Relaxed structures: Cr2CN

In Cr2CN, the spins of the Cr atoms were started parallel, alternating in sign from one plane of Cr to the next, or absent. Indices refer to the conventional cell of the ordered crystal (R-3m). On the cubic axes of the simpler crystal in which C and N aren't told apart, (0001) is of the type {111} and (11-20) is of the type {110}. The atoms, the lattice and the sizes of the moments relaxed in each state.

Cr2CN (R-3m), spins ferromagnetic, unstable to distortion according to a learned potential, relaxed in PBE (VASP):
{"group": "R-3m", "cell": {"a": 2.896, "c": 14.311}, "sites": [["C", "3b", 0, 0, 0.5], ["Cr", "6c", 0, 0, 0.2475], ["N", "3a", 0, 0, 0]]}

Cr2CN (R-3m), spins alternating (0001) planes, relaxed in PBE (VASP):
{"group": "R-3m", "cell": {"a": 2.968, "c": 13.785}, "sites": [["C", "3b", 0, 0, 0.5], ["Cr", "6c", 0, 0, 0.2468], ["N", "3a", 0, 0, 0]]}

Cr2CN (started in R-3m), spins alternating (11-20) planes, relaxed in PBE (VASP):
{"group": "P2/m", "cell": {"a": 5.029, "b": 2.917, "c": 5.044, "beta": 110.54}, "sites": [["C", "1f", 0, 0.5, 0.5], ["C", "1g", 0.5, 0, 0.5], ["Cr", "2m", 0.2383, 0, 0.7444], ["Cr", "2n", 0.2625, 0.5, 0.2579], ["N", "1a", 0, 0, 0], ["N", "1e", 0.5, 0.5, 0]]}

Cr2CN (R-3m), no spin, relaxed in PBE (VASP):
{"group": "R-3m", "cell": {"a": 2.872, "c": 14.064}, "sites": [["C", "3b", 0, 0, 0.5], ["Cr", "6c", 0, 0, 0.2469], ["N", "3a", 0, 0, 0]]}
